Trigonal La8Ir3 from first principles

The starting structure is a calculated one from the Alexandria database (agm005536561).

We optimised the atoms and lattice with plane-wave r2SCAN in VASP, keeping the symmetry. We then ran mTASK (VASP) on the result. For comparison we relaxed it with PBEsol (GPAW) and the machine-learned potential MACE-MPA-0.

Computing times, on virtual CPUs of a shared Intel Xeon server
Method | k-points | One run
r2SCAN (VASP) | 5×5×5 | not given
PBEsol (GPAW) | 5×5×5 | 16 min on 8 CPUs
mTASK (VASP) | 5×5×5 | not given
MACE-MPA-0 | n/a | under 1 s on 1 CPU
One run is the wall time to compute the 11-atom cell from scratch, at fixed geometry with those k-points, plus any analysis of its bands, orbitals and charges, which differs between methods.

mTASK is a more strongly nonlocal form of the meta-GGA TASK, made for the gaps of low-dimensional materials. The density of states is a broadened average over interpolated bands, and can be 20% or more from the value at the Fermi level itself.

data_La8Ir3
_symmetry_space_group_name_H-M 'R-3'
_symmetry_Int_Tables_number 148
_cell_length_a 10.136
_cell_length_b 10.136
_cell_length_c 12.309
_cell_angle_alpha 90
_cell_angle_beta 90
_cell_angle_gamma 120
loop_
_atom_site_label
_atom_site_fract_x
_atom_site_fract_y
_atom_site_fract_z
La1 0 0 0.1634
La2 0.2746 0.3836 0.0548
Ir1 0 0.5 0.5

Formation energy (eV/atom): r2SCAN gives −0.546, PBEsol gives −0.366, MACE-MPA-0 gives −0.471
Volume per atom (Å³): r2SCAN gives 33.18, PBEsol gives 31.21, MACE-MPA-0 gives 32.98
Bulk modulus (GPa): MACE-MPA-0 gives 28
Density of states within 0.4 eV of E_F (states/eV per atom): r2SCAN gives 1.02, PBEsol gives 1.12, mTASK gives 0.82

It has no band gap in r2SCAN.

At 0 K, MACE-MPA-0 finds a vibration that is very soft or unstable.